Relaxed structures: GaAlAs2

In GaAlAs2 at 0.5 GPa, every As atom was replaced by N, P or Sb. Each began in the structure of GaAlAs2, and the atoms and the lattice relaxed at 0.5 GPa within its symmetry.

GaAlN2 (R3m), at 0.5 GPa, relaxed in PBE (VASP):
{"group": "R3m", "cell": {"a": 3.161, "c": 15.488}, "sites": [["Al", "3a", 0, 0, 0.0003], ["Ga", "3a", 0, 0, 0.4998], ["N", "3a", 0, 0, 0.3721], ["N", "3a", 0, 0, 0.8778]]}

GaAlP2 (R3m), at 0.5 GPa, relaxed in PBE (VASP):
{"group": "R3m", "cell": {"a": 3.886, "c": 19.031}, "sites": [["Al", "3a", 0, 0, 0.9998], ["Ga", "3a", 0, 0, 0.5001], ["P", "3a", 0, 0, 0.1247], ["P", "3a", 0, 0, 0.6254]]}

GaAlSb2 (R3m), at 0.5 GPa, relaxed in PBE (VASP):
{"group": "R3m", "cell": {"a": 4.388, "c": 21.48}, "sites": [["Al", "3a", 0, 0, 0.9998], ["Ga", "3a", 0, 0, 0.5], ["Sb", "3a", 0, 0, 0.1251], ["Sb", "3a", 0, 0, 0.625]]}
